Relaxed structures: TlC4O2F2

A uniaxial stress strained TlC4O2F2 along [010]. Positive strain is tensile. The atoms and the rest of the lattice relaxed, so that the only stress is the imposed one.

TlC4O2F2 (P-1), relaxed in r2SCAN (VASP):
{"group": "P-1", "cell": {"a": 3.655, "b": 6.783, "c": 10.156, "alpha": 106.68, "beta": 93.83, "gamma": 93.1}, "sites": [["C", "2i", 0.3832, 0.8851, 0.5818], ["C", "2i", 0.4007, 0.7935, 0.4418], ["C", "2i", 0.4612, 0.1913, 0.7977], ["C", "2i", 0.482, 0.0938, 0.6447], ["F", "2i", 0.2525, 0.7649, 0.6563], ["F", "2i", 0.2877, 0.592, 0.391], ["O", "2i", 0.3296, 0.3647, 0.835], ["O", "2i", 0.4257, 0.9094, 0.1224], ["Tl", "2i", 0.1702, 0.2868, 0.0934]]}

TlC4O2F2 (P-1), relaxed in PBEsol (Quantum ESPRESSO):
{"group": "P-1", "cell": {"a": 3.748, "b": 6.857, "c": 10.083, "alpha": 106.86, "beta": 93.64, "gamma": 90.39}, "sites": [["C", "2i", 0.3914, 0.8915, 0.5858], ["C", "2i", 0.3929, 0.7987, 0.4435], ["C", "2i", 0.4904, 0.195, 0.8008], ["C", "2i", 0.4984, 0.0947, 0.6463], ["F", "2i", 0.2729, 0.7794, 0.6646], ["F", "2i", 0.2774, 0.6039, 0.3943], ["O", "2i", 0.3488, 0.367, 0.8388], ["O", "2i", 0.3785, 0.9014, 0.1187], ["Tl", "2i", 0.193, 0.2924, 0.0903]]}

TlC4O2F2 (P-1), relaxed in HSE06 (VASP) (doubtful: it relaxed to a cell whose proportions differ from the given one's by over 8%):
{"group": "P-1", "cell": {"a": 4.049, "b": 6.845, "c": 10.128, "alpha": 73.19, "beta": 87.58, "gamma": 89.34}, "sites": [["C", "2i", 0.392, 0.8974, 0.4129], ["C", "2i", 0.3931, 0.8027, 0.5534], ["C", "2i", 0.4914, 0.2005, 0.2016], ["C", "2i", 0.4987, 0.0969, 0.3554], ["F", "2i", 0.2751, 0.7913, 0.3322], ["F", "2i", 0.2777, 0.6117, 0.5999], ["O", "2i", 0.3594, 0.3735, 0.1647], ["O", "2i", 0.3861, 0.8946, 0.8777], ["Tl", "2i", 0.2084, 0.2938, 0.9071]]}

TlC4O2F2 (P-1), -1.5% uniaxial strain along [010], relaxed in r2SCAN (VASP):
{"group": "P-1", "cell": {"a": 3.687, "b": 6.683, "c": 10.165, "alpha": 106.17, "beta": 93.65, "gamma": 93.16}, "sites": [["C", "2i", 0.3796, 0.8838, 0.5819], ["C", "2i", 0.3979, 0.7915, 0.4426], ["C", "2i", 0.4594, 0.1926, 0.7963], ["C", "2i", 0.4811, 0.0944, 0.644], ["F", "2i", 0.246, 0.7625, 0.6568], ["F", "2i", 0.282, 0.5883, 0.3923], ["O", "2i", 0.3307, 0.3687, 0.8326], ["O", "2i", 0.4314, 0.91, 0.1235], ["Tl", "2i", 0.1685, 0.2852, 0.0925]]}

TlC4O2F2 (P-1), -1.5% uniaxial strain along [010], relaxed in PBEsol (Quantum ESPRESSO):
{"group": "P-1", "cell": {"a": 3.784, "b": 6.754, "c": 10.097, "alpha": 106.44, "beta": 93.3, "gamma": 90.71}, "sites": [["C", "2i", 0.3884, 0.8898, 0.5857], ["C", "2i", 0.3911, 0.7963, 0.4441], ["C", "2i", 0.4874, 0.1963, 0.7994], ["C", "2i", 0.4969, 0.0954, 0.6456], ["F", "2i", 0.2677, 0.7764, 0.6649], ["F", "2i", 0.2737, 0.5994, 0.3954], ["O", "2i", 0.348, 0.3705, 0.8365], ["O", "2i", 0.3851, 0.9014, 0.1198], ["Tl", "2i", 0.1914, 0.2912, 0.0893]]}

TlC4O2F2 (P-1), -1.5% uniaxial strain along [010], relaxed in HSE06 (VASP) (doubtful: it relaxed to a cell whose proportions differ from the given one's by over 8%):
{"group": "P-1", "cell": {"a": 4.092, "b": 6.724, "c": 10.159, "alpha": 73.55, "beta": 88.17, "gamma": 89.72}, "sites": [["C", "2i", 0.3891, 0.8946, 0.4135], ["C", "2i", 0.3926, 0.7998, 0.5533], ["C", "2i", 0.4861, 0.2008, 0.2032], ["C", "2i", 0.4959, 0.097, 0.3562], ["F", "2i", 0.2697, 0.7857, 0.3334], ["F", "2i", 0.2767, 0.606, 0.5999], ["O", "2i", 0.357, 0.3768, 0.1663], ["O", "2i", 0.3958, 0.8968, 0.8757], ["Tl", "2i", 0.2065, 0.2924, 0.9077]]}

TlC4O2F2 (P-1), -0.75% uniaxial strain along [010], relaxed in r2SCAN (VASP):
{"group": "P-1", "cell": {"a": 3.668, "b": 6.732, "c": 10.161, "alpha": 106.43, "beta": 93.87, "gamma": 93.32}, "sites": [["C", "2i", 0.3811, 0.8839, 0.5815], ["C", "2i", 0.4006, 0.7921, 0.4419], ["C", "2i", 0.4577, 0.1914, 0.7968], ["C", "2i", 0.4801, 0.0939, 0.6442], ["F", "2i", 0.2487, 0.7625, 0.6558], ["F", "2i", 0.2874, 0.5893, 0.3911], ["O", "2i", 0.3279, 0.3659, 0.8336], ["O", "2i", 0.4318, 0.9104, 0.1231], ["Tl", "2i", 0.1689, 0.2858, 0.0929]]}

TlC4O2F2 (P-1), -0.75% uniaxial strain along [010], relaxed in PBEsol (Quantum ESPRESSO):
{"group": "P-1", "cell": {"a": 3.77, "b": 6.804, "c": 10.082, "alpha": 106.57, "beta": 93.58, "gamma": 90.43}, "sites": [["C", "2i", 0.3899, 0.891, 0.586], ["C", "2i", 0.3918, 0.7977, 0.4441], ["C", "2i", 0.4893, 0.1962, 0.8001], ["C", "2i", 0.4979, 0.0953, 0.646], ["F", "2i", 0.2702, 0.7787, 0.6653], ["F", "2i", 0.2753, 0.602, 0.3953], ["O", "2i", 0.3483, 0.3692, 0.8374], ["O", "2i", 0.3808, 0.9007, 0.119], ["Tl", "2i", 0.193, 0.2918, 0.0899]]}

TlC4O2F2 (P-1), -0.75% uniaxial strain along [010], relaxed in HSE06 (VASP) (doubtful: it relaxed to a cell whose proportions differ from the given one's by over 8%):
{"group": "P-1", "cell": {"a": 4.072, "b": 6.773, "c": 10.16, "alpha": 73.29, "beta": 87.73, "gamma": 89.59}, "sites": [["C", "2i", 0.389, 0.8954, 0.414], ["C", "2i", 0.3931, 0.8008, 0.554], ["C", "2i", 0.4855, 0.2004, 0.2026], ["C", "2i", 0.4955, 0.0969, 0.3559], ["F", "2i", 0.2694, 0.7873, 0.3345], ["F", "2i", 0.2775, 0.6078, 0.6012], ["O", "2i", 0.3566, 0.3755, 0.1657], ["O", "2i", 0.3967, 0.8968, 0.8765], ["Tl", "2i", 0.2079, 0.2927, 0.9073]]}

TlC4O2F2 (P-1), +0.75% uniaxial strain along [010], relaxed in r2SCAN (VASP):
{"group": "P-1", "cell": {"a": 3.643, "b": 6.834, "c": 10.151, "alpha": 106.91, "beta": 93.77, "gamma": 92.78}, "sites": [["C", "2i", 0.3852, 0.8864, 0.5821], ["C", "2i", 0.4008, 0.795, 0.4417], ["C", "2i", 0.4652, 0.1911, 0.7986], ["C", "2i", 0.4842, 0.0936, 0.6451], ["F", "2i", 0.2566, 0.7675, 0.657], ["F", "2i", 0.288, 0.5949, 0.3908], ["O", "2i", 0.3317, 0.3634, 0.8364], ["O", "2i", 0.4186, 0.9086, 0.1219], ["Tl", "2i", 0.1716, 0.288, 0.0938]]}

TlC4O2F2 (P-1), +0.75% uniaxial strain along [010], relaxed in PBEsol (Quantum ESPRESSO):
{"group": "P-1", "cell": {"a": 3.737, "b": 6.908, "c": 10.073, "alpha": 107.03, "beta": 93.81, "gamma": 90.03}, "sites": [["C", "2i", 0.3937, 0.8927, 0.5861], ["C", "2i", 0.3937, 0.8001, 0.4435], ["C", "2i", 0.4935, 0.1947, 0.8016], ["C", "2i", 0.4999, 0.0946, 0.6467], ["F", "2i", 0.2772, 0.7818, 0.6652], ["F", "2i", 0.2795, 0.6065, 0.3943], ["O", "2i", 0.3497, 0.3655, 0.8398], ["O", "2i", 0.3724, 0.9008, 0.118], ["Tl", "2i", 0.1946, 0.2934, 0.0908]]}

TlC4O2F2 (P-1), +0.75% uniaxial strain along [010], relaxed in HSE06 (VASP) (doubtful: it relaxed to a cell whose proportions differ from the given one's by over 8%):
{"group": "P-1", "cell": {"a": 4.027, "b": 6.877, "c": 10.119, "alpha": 73.12, "beta": 87.41, "gamma": 89.23}, "sites": [["C", "2i", 0.3941, 0.8032, 0.5533], ["C", "2i", 0.3945, 0.8978, 0.4126], ["C", "2i", 0.4944, 0.2002, 0.2011], ["C", "2i", 0.4998, 0.9032, 0.6448], ["F", "2i", 0.2799, 0.7919, 0.3317], ["F", "2i", 0.2801, 0.6125, 0.5997], ["O", "2i", 0.3599, 0.372, 0.164], ["O", "2i", 0.38, 0.894, 0.8783], ["Tl", "2i", 0.2064, 0.2939, 0.9074]]}

TlC4O2F2 (P-1), +1.5% uniaxial strain along [010], relaxed in r2SCAN (VASP):
{"group": "P-1", "cell": {"a": 3.632, "b": 6.885, "c": 10.146, "alpha": 107.15, "beta": 93.74, "gamma": 92.47}, "sites": [["C", "2i", 0.3869, 0.8877, 0.5823], ["C", "2i", 0.4004, 0.7964, 0.4415], ["C", "2i", 0.4692, 0.1908, 0.7994], ["C", "2i", 0.4863, 0.0934, 0.6455], ["F", "2i", 0.2597, 0.7701, 0.6575], ["F", "2i", 0.2874, 0.5978, 0.3905], ["O", "2i", 0.3341, 0.3621, 0.8379], ["O", "2i", 0.4119, 0.9081, 0.1213], ["Tl", "2i", 0.1729, 0.2891, 0.0942]]}

TlC4O2F2 (P-1), +1.5% uniaxial strain along [010], relaxed in PBEsol (Quantum ESPRESSO):
{"group": "P-1", "cell": {"a": 3.722, "b": 6.96, "c": 10.069, "alpha": 72.73, "beta": 86.07, "gamma": 89.81}, "sites": [["C", "2i", 0.3946, 0.8012, 0.5569], ["C", "2i", 0.3955, 0.8936, 0.4139], ["C", "2i", 0.4955, 0.1941, 0.1977], ["C", "2i", 0.4991, 0.9057, 0.647], ["F", "2i", 0.2805, 0.7834, 0.3349], ["F", "2i", 0.2814, 0.6088, 0.6063], ["O", "2i", 0.3507, 0.3639, 0.159], ["O", "2i", 0.3686, 0.9008, 0.8825], ["Tl", "2i", 0.1952, 0.2941, 0.9089]]}

TlC4O2F2 (P-1), +1.5% uniaxial strain along [010], relaxed in HSE06 (VASP) (doubtful: it relaxed to a cell whose proportions differ from the given one's by over 8%):
{"group": "P-1", "cell": {"a": 4.011, "b": 6.929, "c": 10.116, "alpha": 72.9, "beta": 87.24, "gamma": 89.14}, "sites": [["C", "2i", 0.395, 0.8041, 0.5536], ["C", "2i", 0.3962, 0.8985, 0.4126], ["C", "2i", 0.4961, 0.1996, 0.2005], ["C", "2i", 0.4989, 0.9035, 0.6451], ["F", "2i", 0.282, 0.6143, 0.6002], ["F", "2i", 0.2831, 0.7932, 0.3317], ["O", "2i", 0.3604, 0.3702, 0.1631], ["O", "2i", 0.3766, 0.8937, 0.8788], ["Tl", "2i", 0.207, 0.2944, 0.9074]]}

TlC4O2F2 (P-1), +1.5% uniaxial strain along [010], other dimensions held, relaxed in r2SCAN (VASP):
{"group": "P-1", "cell": {"a": 3.653, "b": 6.887, "c": 10.171, "alpha": 106.93, "beta": 93.8, "gamma": 93.12}, "sites": [["C", "2i", 0.3858, 0.8868, 0.5818], ["C", "2i", 0.4006, 0.7962, 0.4416], ["C", "2i", 0.4669, 0.1896, 0.7984], ["C", "2i", 0.4849, 0.0928, 0.645], ["F", "2i", 0.258, 0.7681, 0.6564], ["F", "2i", 0.2881, 0.5973, 0.3906], ["O", "2i", 0.3351, 0.3605, 0.8363], ["O", "2i", 0.4182, 0.9094, 0.1221], ["Tl", "2i", 0.1754, 0.2881, 0.0929]]}

TlC4O2F2 (P-1), +1.5% uniaxial strain along [010], other dimensions held, relaxed in PBEsol (Quantum ESPRESSO):
{"group": "P-1", "cell": {"a": 3.75, "b": 6.96, "c": 10.095, "alpha": 107.1, "beta": 93.61, "gamma": 90.36}, "sites": [["C", "2i", 0.3936, 0.8013, 0.4436], ["C", "2i", 0.3952, 0.8932, 0.5861], ["C", "2i", 0.4964, 0.1935, 0.8014], ["C", "2i", 0.4984, 0.9061, 0.3534], ["F", "2i", 0.2792, 0.6088, 0.3946], ["F", "2i", 0.2803, 0.7826, 0.6651], ["O", "2i", 0.3549, 0.3633, 0.8399], ["O", "2i", 0.3714, 0.9012, 0.1185], ["Tl", "2i", 0.198, 0.2935, 0.0896]]}

TlC4O2F2 (P-1), +1.5% uniaxial strain along [010], other dimensions held, relaxed in HSE06 (VASP) (doubtful: it relaxed to a cell whose proportions differ from the given one's by over 8%):
{"group": "P-1", "cell": {"a": 4.056, "b": 6.929, "c": 10.149, "alpha": 72.97, "beta": 87.66, "gamma": 89.4}, "sites": [["C", "2i", 0.3943, 0.8046, 0.5534], ["C", "2i", 0.3945, 0.8985, 0.4129], ["C", "2i", 0.4939, 0.1991, 0.2014], ["C", "2i", 0.5, 0.0962, 0.3553], ["F", "2i", 0.2799, 0.7932, 0.3324], ["F", "2i", 0.2804, 0.6151, 0.5998], ["O", "2i", 0.3629, 0.3704, 0.164], ["O", "2i", 0.3843, 0.895, 0.8776], ["Tl", "2i", 0.2141, 0.2945, 0.9076]]}
